Relaxed structures: InGa2Al3P6

In InGa2Al3P6, one Ga atom in 4 (site 2 of 2) was replaced by Si, Zn or Ge. All runs used one cell of 24 atoms, in which the atoms and the lattice relaxed.

Si substituting for Ga (site 2 of 2) in InGa2Al3P6 (Pm), 1 in 4, relaxed in PBEsol (VASP):
24
Lattice="-5.4075 3.9616 -0.0012 5.4075 3.9616 0.0012 -0.0027 3.9616 -11.7009" pbc="T T T"
P 1.549 5.942 -11.661
In -5.396 7.925 -11.699
In 0.011 7.922 -11.698
Al -2.697 5.942 -9.681
Al 2.736 5.942 -9.617
P -1.391 7.913 -9.597
P 4.016 7.933 -9.596
P -4.097 5.942 -7.766
Ga -0.008 3.928 -7.705
P 1.31 5.942 -7.679
Ga -0.008 7.957 -7.705
P -1.477 3.918 -5.852
Ga -2.714 5.942 -5.852
Si 2.712 5.942 -5.871
P -1.477 7.967 -5.852
Al 0.002 3.939 -3.995
P 1.334 5.942 -4.03
Al 0.002 7.946 -3.995
P -4.092 5.942 -3.934
P 4.025 3.948 -2.099
P -1.382 3.975 -2.1
Al 2.744 5.942 -2.074
Al -2.694 5.942 -2.019
P 1.549 5.942 -0.036

Zn substituting for Ga (site 2 of 2) in InGa2Al3P6 (Pm), 1 in 4, relaxed in PBEsol (VASP):
24
Lattice="-5.5237 3.8848 0.0048 5.5237 3.8848 -0.0048 0.0102 3.8848 -11.7487" pbc="T T T"
In -0.017 7.769 -11.744
In 5.507 7.77 -11.749
P 1.584 9.712 -11.733
Al -2.758 5.827 -9.679
Al 2.748 5.827 -9.702
P 4.113 7.765 -9.651
P -1.41 7.774 -9.646
P -4.172 5.827 -7.778
P 1.375 5.827 -7.796
Ga 0.004 3.908 -7.748
Ga 0.004 7.747 -7.748
P -1.403 3.873 -5.881
Ga -2.732 5.827 -5.88
Zn 2.749 5.827 -5.879
P -1.403 7.782 -5.881
Al 0.007 3.905 -3.992
P -4.163 5.827 -3.973
P 1.376 5.827 -3.961
Al 0.007 7.749 -3.992
P -1.419 3.878 -2.098
P 4.105 3.892 -2.102
Al -2.76 5.827 -2.061
Al 2.738 5.827 -2.047
P 1.576 1.942 -0.019

Ge substituting for Ga (site 2 of 2) in InGa2Al3P6 (Pm), 1 in 4, relaxed in PBEsol (VASP):
24
Lattice="-5.494 3.9439 -0.0025 5.494 3.9439 0.0025 -0.0054 3.9439 -11.7171" pbc="T T T"
P 1.554 5.916 -11.707
In -5.49 7.886 -11.717
In 0.004 7.89 -11.714
Al -2.751 5.916 -9.685
Al 2.771 5.916 -9.683
P -1.425 7.88 -9.628
P 4.069 7.896 -9.625
Ga -0.012 3.946 -7.752
P -4.182 5.916 -7.781
P 1.328 5.916 -7.784
Ga -0.012 7.885 -7.752
P -1.417 4.015 -5.86
Ga -2.8 5.916 -5.865
Ge 2.78 5.916 -5.866
P -1.417 7.817 -5.86
Al 0 3.953 -3.964
Al 0 7.879 -3.964
P -4.175 5.916 -3.941
P 1.347 5.916 -3.935
P 4.079 3.933 -2.084
P -1.415 3.955 -2.086
Al -2.745 5.916 -2.034
Al 2.785 5.916 -2.031
P 1.564 5.916 -0.009
